Crystal record: Hf2Co2In (P4/mbm)

The starting structure is a calculated one from the Open Quantum Materials Database.

r2SCAN: meta-GGA DFT (our DFT code), gave the structure
HSE06: hybrid DFT (our DFT code), at the r2SCAN geometry
PBEsol: plane-wave DFT (our DFT code), relaxed for itself

Computing times, on virtual CPUs of a shared Intel Xeon server
Method | k-points | One run
r2SCAN (our DFT code) | 5×5×10 | 98 s on 1 CPU
r2SCAN (VASP) | 5×5×10 | not given
PBEsol (our DFT code) | 5×5×10 | 52 s on 1 CPU
r2SCAN+rVV10 (our DFT code) | 5×5×10 | 99 s on 1 CPU
MS-PBEl (VASP) | 5×5×10 | not given
HSE06 (our DFT code) | 5×5×10 | 2.5 min on 8 CPUs
HSEsol (our DFT code) | 5×5×10 | 1.9 min on 8 CPUs
One run is the wall time to compute the 10-atom cell from scratch, at fixed geometry with those k-points, plus any analysis of its bands, orbitals and charges, which differs between methods.

The properties listed below are for a state with no moment on Co. HSE06 tends to make a metal's bands too wide and its moments too large, so a GGA is often nearer to measurement. The density of states is a broadened average over interpolated bands, and can be 20% or more from the value at the Fermi level itself.

The crystal is tetragonal (P4/mbm). Its primitive cell in JSON:
{"lattice_angstrom": [[7.1787, 0.0, 0.0], [0.0, 7.1787, 0.0], [0.0, 0.0, 3.1892]], "species": ["Co", "Co", "Co", "Co", "In", "In", "Hf", "Hf", "Hf", "Hf"], "fractional": [[0.3703, 0.8703, 0.5], [0.6297, 0.1297, 0.5], [0.1297, 0.3703, 0.5], [0.8703, 0.6297, 0.5], [0.0, 0.0, 0.5], [0.5, 0.5, 0.5], [0.1625, 0.6625, 0.0], [0.8375, 0.3375, 0.0], [0.3375, 0.1625, 0.0], [0.6625, 0.8375, 0.0]]}

At 0 K, PBEsol finds no imaginary vibration at the zone centre.

Property | Method and value
Formation energy (eV/atom) | r2SCAN gives −0.280, PBEsol gives −0.379
Volume per atom (Å³) | r2SCAN gives 16.44, PBEsol gives 16.13
Bulk modulus (GPa) | PBEsol gives 156
Density of states at E_F (states/eV per atom) | r2SCAN gives 0.80, HSE06 gives 0.40, PBEsol gives 0.85
Shear modulus (GPa) | PBEsol gives 64
Debye temperature from elasticity (K) | PBEsol gives 303

It has no band gap in r2SCAN. It has none in HSE06 or HSEsol either.